Relaxed structures: SnSiO4

In SnSiO4, every Sn atom was replaced by Ti or Hf. Each began in the structure of SnSiO4, and the atoms and the lattice relaxed within its symmetry.

TiSiO4 (I-4), held on the lattice of SnSiO4, relaxed in PBE (VASP):
{"group": "I-4", "cell": {"a": 5.324, "c": 7.84}, "sites": [["O", "8g", 0.09, 0.265, 0.8689], ["Si", "2d", 0, 0.5, 0.75], ["Ti", "2a", 0, 0, 0]]}
